Relaxed structures: Sr2IrRh4Sb3

One point defect at a time was put into Sr2IrRh4Sb3: Rh vacancy (site 1 of 3); Ir-on-Sb antisite (4-fold site); Sb vacancy (5-fold site). The perfect cell has 30 atoms. Its lattice was held, and the atoms relaxed.

Sr2IrRh4Sb3 (P-4m2), relaxed in r2SCAN:
{"group": "P-4m2", "cell": {"a": 4.451, "c": 10.666}, "sites": [["Ir", "1c", 0.5, 0.5, 0.5], ["Rh", "1a", 0, 0, 0], ["Rh", "1b", 0.5, 0.5, 0], ["Rh", "2g", 0, 0.5, 0.3788], ["Sb", "1d", 0, 0, 0.5], ["Sb", "2g", 0, 0.5, 0.1334], ["Sr", "2g", 0, 0.5, 0.7454]]}

Sr2IrRh4Sb3 (P-4m2), relaxed in PBEsol:
{"group": "P-4m2", "cell": {"a": 4.409, "c": 10.634}, "sites": [["Ir", "1c", 0.5, 0.5, 0.5], ["Rh", "1a", 0, 0, 0], ["Rh", "1b", 0.5, 0.5, 0], ["Rh", "2g", 0, 0.5, 0.3777], ["Sb", "1d", 0, 0, 0.5], ["Sb", "2g", 0, 0.5, 0.1339], ["Sr", "2g", 0, 0.5, 0.7453]]}

A neutral Rh vacancy (site 1 of 3) in Sr2IrRh4Sb3 (P-4m2), 30-atom cell, relaxed in r2SCAN:
{"group": "C222", "cell": {"a": 6.295, "b": 18.884, "c": 10.666}, "sites": [["Ir", "2c", 0, 0.5, 0.5], ["Ir", "4h", 0, 0.1661, 0.5], ["Rh", "2b", 0, 0.5, 0], ["Rh", "4g", 0, 0.1726, 0], ["Rh", "4g", 0, 0.3354, 0], ["Rh", "4k", 0.25, 0.25, 0.3837], ["Rh", "8l", 0.2471, 0.083, 0.6247], ["Sb", "2d", 0, 0, 0.5], ["Sb", "4h", 0, 0.3365, 0.5], ["Sb", "4k", 0.25, 0.25, 0.1365], ["Sb", "8l", 0.2397, 0.0824, 0.8748], ["Sr", "4k", 0.25, 0.25, 0.7445], ["Sr", "8l", 0.2449, 0.4173, 0.2504]]}

A neutral Rh vacancy (site 1 of 3) in Sr2IrRh4Sb3 (P-4m2), 30-atom cell, relaxed in PBEsol:
{"group": "C222", "cell": {"a": 6.235, "b": 18.704, "c": 10.634}, "sites": [["Ir", "2c", 0, 0.5, 0.5], ["Ir", "4h", 0, 0.1655, 0.5], ["Rh", "2b", 0, 0.5, 0], ["Rh", "4g", 0, 0.1734, 0], ["Rh", "4g", 0, 0.3354, 0], ["Rh", "4k", 0.25, 0.25, 0.3838], ["Rh", "8l", 0.2463, 0.0828, 0.6274], ["Sb", "2d", 0, 0, 0.5], ["Sb", "4h", 0, 0.3374, 0.5], ["Sb", "4k", 0.25, 0.25, 0.138], ["Sb", "8l", 0.2357, 0.0817, 0.8762], ["Sr", "4k", 0.25, 0.25, 0.7442], ["Sr", "8l", 0.2428, 0.4172, 0.2506]]}

A neutral Ir-on-Sb antisite (4-fold site) in Sr2IrRh4Sb3 (P-4m2), 30-atom cell, relaxed in r2SCAN:
30
Lattice="4.4511 4.4511 0 -4.4511 8.9022 0 0 0 10.666" pbc="T T T"
Rh 0.021 0.043 0.011
Rh 2.168 2.19 0.011
Rh -2.19 6.676 0.072
Rh 0.011 8.842 0.084
Sb 2.155 4.478 1.292
Sb -2.223 4.446 1.503
Sb -2.215 8.908 1.483
Sr -0.015 11.201 2.737
Sr -0.02 2.177 2.805
Sr -0.021 6.702 2.832
Rh 2.17 4.454 3.814
Rh -2.309 9.052 4.118
Rh 2.22 8.904 4.168
Ir 2.365 2.387 5.344
Ir 4.248 4.27 5.344
Sb 0.075 4.417 5.322
Ir -2.441 6.814 5.338
Ir 2.341 6.483 5.35
Sb -0.056 8.999 5.366
Rh -0.02 6.693 6.521
Rh 0.128 2.164 6.571
Rh -0.019 11.095 6.875
Sr -2.222 4.452 7.857
Sr -2.296 8.904 7.884
Sr 2.276 4.459 7.952
Sb -0.017 2.258 9.206
Sb -0.027 6.701 9.185
Sb 0.005 11.079 9.397
Rh -0.083 4.484 10.605
Rh 2.203 6.734 10.617

A neutral Ir-on-Sb antisite (4-fold site) in Sr2IrRh4Sb3 (P-4m2), 30-atom cell, relaxed in PBEsol:
30
Lattice="4.4086 4.4086 0 -4.4086 8.8172 0 0 0 10.6335" pbc="T T T"
Rh 0.024 0.046 0.011
Rh 2.145 2.167 0.011
Rh -2.162 6.609 0.076
Rh 0.013 8.752 0.086
Sb 2.134 4.439 1.285
Sb -2.201 4.402 1.513
Sb -2.193 8.821 1.487
Sr -0.017 11.096 2.725
Sr -0.019 2.157 2.797
Sr -0.021 6.637 2.83
Rh 2.153 4.411 3.791
Rh 2.201 8.814 4.149
Rh -2.298 8.968 4.092
Ir 2.342 2.364 5.328
Ir 4.21 4.231 5.328
Sb 0.079 4.371 5.311
Ir 2.317 6.421 5.332
Ir -2.418 6.747 5.324
Sb -0.059 8.918 5.345
Rh -0.024 6.632 6.508
Rh 0.129 2.133 6.564
Rh -0.019 10.992 6.865
Sr -2.202 4.409 7.826
Sr 2.257 4.414 7.931
Sr -2.273 8.82 7.859
Sb -0.028 6.638 9.143
Sb -0.018 2.237 9.169
Sb 0.009 10.973 9.372
Rh -0.087 4.444 10.57
Rh 2.179 6.677 10.58

A neutral Sb vacancy (5-fold site) in Sr2IrRh4Sb3 (P-4m2), 30-atom cell, relaxed in r2SCAN:
29
Lattice="4.4511 4.4511 0 -4.4511 8.9022 0 0 0 10.666" pbc="T T T"
Rh 0.006 4.491 0.043
Rh -2.226 6.677 0.038
Rh 2.197 6.672 0.032
Rh 0 8.902 0.026
Rh -2.197 11.132 0.032
Rh -0.006 13.313 0.043
Sb -2.196 4.42 1.4
Sb 2.226 4.451 1.367
Sb -2.255 8.933 1.4
Sr 0 6.699 2.648
Sr 0 11.105 2.648
Sr 0 2.226 2.755
Rh 2.226 4.451 4.004
Rh -2.208 8.884 4.028
Rh 2.208 8.921 4.028
Sb -0.001 4.601 5.29
Ir 2.139 6.685 5.311
Ir -2.139 11.12 5.311
Sb 0.001 13.203 5.29
Ir -2.226 6.677 5.359
Sb 0 8.902 5.373
Rh 0 2.226 6.212
Rh -0.051 6.714 6.725
Rh 0.051 11.091 6.725
Sr -2.093 4.3 8.026
Sr 2.226 4.451 8.007
Sr -2.358 9.054 8.026
Sb -0.013 6.683 9.305
Sb 0.013 11.121 9.305

A neutral Sb vacancy (5-fold site) in Sr2IrRh4Sb3 (P-4m2), 30-atom cell, relaxed in PBEsol:
29
Lattice="4.4086 4.4086 0 -4.4086 8.8172 0 0 0 10.6335" pbc="T T T"
Rh -0.02 0.059 0.007
Rh 0.02 4.349 0.007
Rh -2.204 6.613 0.038
Rh 0 8.817 0.031
Sb -2.167 4.371 1.393
Sb 2.204 4.409 1.38
Sb -2.241 8.855 1.393
Sr 0.001 6.633 2.625
Sr -0.001 11.001 2.625
Sr 0 2.204 2.773
Rh 2.204 4.409 3.975
Rh -2.189 8.797 3.995
Rh 2.189 8.837 3.995
Sb -0.001 4.563 5.277
Ir -2.204 6.613 5.343
Ir 2.116 6.625 5.311
Ir -2.116 11.01 5.311
Sb 0.001 13.071 5.277
Sb 0 8.817 5.352
Rh 0 2.204 6.23
Rh -0.053 6.653 6.735
Rh 0.053 10.982 6.735
Sr -2.081 4.271 8.006
Sr 2.204 4.409 7.966
Sr -2.328 8.955 8.006
Sb 0.019 6.59 9.307
Sb -0.019 11.045 9.307
Rh 2.131 2.224 10.63
Rh 2.278 6.593 10.63
